Relaxed structures: MgRh6P4

Biaxial strain was applied to MgRh6P4 in the (0001) plane. Positive strain is tensile. The atoms and the rest of the lattice relaxed, so that the only stress is the imposed one.

MgRh6P4 (P-6m2), relaxed in r2SCAN (VASP):
{"group": "P-6m2", "cell": {"a": 7.027, "c": 3.533}, "sites": [["Mg", "1a", 0, 0, 0], ["P", "1c", "1/3", "2/3", 0], ["P", "3k", 0.3725, 0.1862, 0.5], ["Rh", "3j", 0.534, 0.068, 0], ["Rh", "3k", 0.1922, 0.3844, 0.5]]}

MgRh6P4 (P-6m2), -1% biaxial strain in the (0001) plane, relaxed in r2SCAN (VASP):
{"group": "P-6m2", "cell": {"a": 6.956, "c": 3.576}, "sites": [["Mg", "1a", 0, 0, 0], ["P", "1c", "1/3", "2/3", 0], ["P", "3k", 0.3728, 0.1864, 0.5], ["Rh", "3j", 0.5334, 0.0667, 0], ["Rh", "3k", 0.1927, 0.3854, 0.5]]}

MgRh6P4 (P-6m2), -1% biaxial strain in the (0001) plane, relaxed in PBEsol (VASP):
{"group": "P-6m2", "cell": {"a": 6.921, "c": 3.56}, "sites": [["Mg", "1a", 0, 0, 0], ["P", "1c", "1/3", "2/3", 0], ["P", "3k", 0.376, 0.188, 0.5], ["Rh", "3j", 0.5336, 0.0671, 0], ["Rh", "3k", 0.1935, 0.387, 0.5]]}

MgRh6P4 (P-6m2), +1% biaxial strain in the (0001) plane, relaxed in r2SCAN (VASP):
{"group": "P-6m2", "cell": {"a": 7.097, "c": 3.49}, "sites": [["Mg", "1a", 0, 0, 0], ["P", "1c", "1/3", "2/3", 0], ["P", "3k", 0.3724, 0.1862, 0.5], ["Rh", "3j", 0.5346, 0.0692, 0], ["Rh", "3k", 0.1916, 0.3832, 0.5]]}

MgRh6P4 (P-6m2), +1% biaxial strain in the (0001) plane, relaxed in PBEsol (VASP):
{"group": "P-6m2", "cell": {"a": 7.061, "c": 3.473}, "sites": [["Mg", "1a", 0, 0, 0], ["P", "1c", "1/3", "2/3", 0], ["P", "3k", 0.3753, 0.1876, 0.5], ["Rh", "3j", 0.5347, 0.0694, 0], ["Rh", "3k", 0.1926, 0.3851, 0.5]]}

MgRh6P4 (P-6m2), +2% biaxial strain in the (0001) plane, relaxed in r2SCAN (VASP):
{"group": "P-6m2", "cell": {"a": 7.167, "c": 3.447}, "sites": [["Mg", "1a", 0, 0, 0], ["P", "1c", "1/3", "2/3", 0], ["P", "3k", 0.3725, 0.1862, 0.5], ["Rh", "3j", 0.5351, 0.0703, 0], ["Rh", "3k", 0.1908, 0.3816, 0.5]]}

MgRh6P4 (P-6m2), +2% biaxial strain in the (0001) plane, relaxed in PBEsol (VASP):
{"group": "P-6m2", "cell": {"a": 7.131, "c": 3.428}, "sites": [["Mg", "1a", 0, 0, 0], ["P", "1c", "1/3", "2/3", 0], ["P", "3k", 0.3751, 0.1876, 0.5], ["Rh", "3j", 0.5352, 0.0704, 0], ["Rh", "3k", 0.1919, 0.3837, 0.5]]}

MgRh6P4 (P-6m2), +2% biaxial strain in the (0001) plane, other dimensions held, relaxed in r2SCAN (VASP):
{"group": "P-6m2", "cell": {"a": 7.167, "c": 3.533}, "sites": [["Mg", "1a", 0, 0, 0], ["P", "1c", "1/3", "2/3", 0], ["P", "3k", 0.3725, 0.1862, 0.5], ["Rh", "3j", 0.5346, 0.0692, 0], ["Rh", "3k", 0.1917, 0.3835, 0.5]]}

MgRh6P4 (P-6m2), +2% biaxial strain in the (0001) plane, other dimensions held, relaxed in PBEsol (VASP):
{"group": "P-6m2", "cell": {"a": 7.131, "c": 3.516}, "sites": [["Mg", "1a", 0, 0, 0], ["P", "1c", "1/3", "2/3", 0], ["P", "3k", 0.3757, 0.1878, 0.5], ["Rh", "3j", 0.5348, 0.0696, 0], ["Rh", "3k", 0.1931, 0.3862, 0.5]]}
